Computed properties of Sr2ScSbO6 (R-3)

Sr2ScSbO6 was built from Sr2ScBiO6 (R-3) by replacing Bi by Sb.

Structure relaxed by r2SCAN in a DFT program. Relaxed separately: the hybrid HSE06 and PBEsol.

Computing times, on virtual CPUs of a shared AMD EPYC server
Method | k-points | One run
r2SCAN | 6×6×6 | 48 s on 1 CPU
PBEsol | 6×6×6 | 25 s on 1 CPU
r2SCAN+D3(BJ)-ATM | 6×6×6 | 25 s on 1 CPU
HSE06 | 3×3×3 | 27 s on 1 CPU
LC-ωPBE | 3×3×3 | 34 s on 1 CPU
One run is the wall time to compute the 10-atom cell from scratch, at fixed geometry with those k-points, plus any analysis of its bands, orbitals and charges, which differs between methods. Semilocal runs correct the energies, forces and stresses of HSE06 and LC-ωPBE for a coarse k-mesh, and a single run's time leaves them out.

Spin-orbit coupling is left out of the properties listed below, though the crystal holds Sb. The HSE06 k-mesh is coarse, which can put its gap about 0.05 eV off.

{"space_group": "R-3 (No. 148, hexagonal axes)", "abc_angstrom": [5.708, 5.708, 13.863], "angles": [90, 90, 120], "sites": [["O", "18f", 0.2117, 0.3235, 0.0816], ["Sc", "3b", 0, 0, 0.5], ["Sr", "6c", 0, 0, 0.2494], ["Sb", "3a", 0, 0, 0]]}

Sr has 3 O at 2.57 Å; Sc has 6 O at 2.09 Å; Sb has 6 O at 1.98 Å.

At 0 K, r2SCAN finds no imaginary vibration at the zone centre, though PBEsol finds a vibration that is very soft or unstable.

Property | Method and value
Band gap (eV) | r2SCAN gives 4.58, HSE06 gives 5.83, PBEsol gives 3.85
Formation energy (eV/atom) | r2SCAN gives −2.969, HSE06 gives −2.784, PBEsol gives −2.783
Volume per atom (Å³) | r2SCAN gives 13.04, HSE06 gives 12.97, PBEsol gives 12.93
Mean static permittivity | r2SCAN gives 21.3, PBEsol gives 24.5
Harmonic-mean electron mass (m_e) | r2SCAN gives 0.628, HSE06 gives 0.612, PBEsol gives 0.639

In r2SCAN the gap is direct; the valence edge is mainly O p; the conduction edge is mainly Sc d and Sb s. LC-ωPBE typically makes a semiconductor's gap 4.5 eV too wide. The hybrid LC-ωPBE in a DFT program disagrees on the band gap, giving 11.74 eV.

A sample of this composition has been made, with a cell that fits P21/c (Faik et al., 2012).